Relaxed structures: CoCu

Films of CoCu with (100) faces were cut to different thicknesses. Each has the bulk's composition, and bare surfaces. Indices refer to the conventional cell of the ordered crystal (C2/m). On the cubic axes of the simpler crystal in which Co and Cu aren't told apart, (100) is of the type {111}. The in-plane lattice was held at the bulk's, and all atoms relaxed.

CoCu (C2/m), spin-polarized, relaxed in PBE (VASP):
{"group": "C2/m", "cell": {"a": 12.969, "b": 2.486, "c": 4.477, "beta": 107.8}, "sites": [["Co", "2c", 0, 0, 0.5], ["Co", "4i", 0.1685, 0, 0.3574], ["Cu", "2b", 0, 0.5, 0], ["Cu", "4i", 0.1662, 0.5, 0.8465]]}

The (100) surface of CoCu (C2/m), 8.2 Å film, spin-polarized, relaxed in PBE (VASP):
8
Lattice="2.4865 0 0 0 4.4767 0 0 0 19.1864" pbc="T T F"
Cu 0 2.44 6.453
Co 1.243 0.167 6.601
Cu 0 1.151 8.564
Co 1.243 3.413 8.567
Cu 1.243 1.839 10.622
Co 0 4.053 10.62
Co 0 2.822 12.585
Cu 1.243 0.55 12.733

The (100) surface of CoCu (C2/m), 14.4 Å film, spin-polarized, relaxed in PBE (VASP):
14
Lattice="2.4865 0 0 0 4.4767 0 0 0 25.3728" pbc="T T F"
Cu 0 2.441 6.457
Co 1.243 0.168 6.607
Cu 0 1.158 8.575
Co 1.243 3.419 8.571
Cu 1.243 1.85 10.639
Co 0 4.047 10.604
Cu 1.243 0.501 12.686
Co 0 2.739 12.686
Cu 1.243 3.629 14.734
Co 0 1.432 14.769
Co 1.243 2.06 16.802
Cu 0 4.321 16.798
Co 1.243 0.834 18.766
Cu 0 3.037 18.916

The (100) surface of CoCu (C2/m), 20.6 Å film, spin-polarized, relaxed in PBE (VASP):
20
Lattice="2.4865 0 0 0 4.4767 0 0 0 31.5592" pbc="T T F"
Cu 0 2.439 6.462
Co 1.243 0.166 6.613
Cu 0 1.155 8.58
Co 1.243 3.415 8.576
Cu 1.243 1.847 10.645
Co 0 4.044 10.608
Cu 1.243 0.496 12.69
Co 0 2.737 12.694
Cu 1.243 3.63 14.745
Co 0 1.43 14.772
Co 1.243 2.06 16.787
Cu 0 4.338 16.814
Co 1.243 0.754 18.865
Cu 0 2.995 18.869
Cu 0 1.643 20.914
Co 1.243 3.923 20.951
Co 0 0.075 22.983
Cu 1.243 2.336 22.979
Co 0 3.324 24.946
Cu 1.243 1.051 25.097
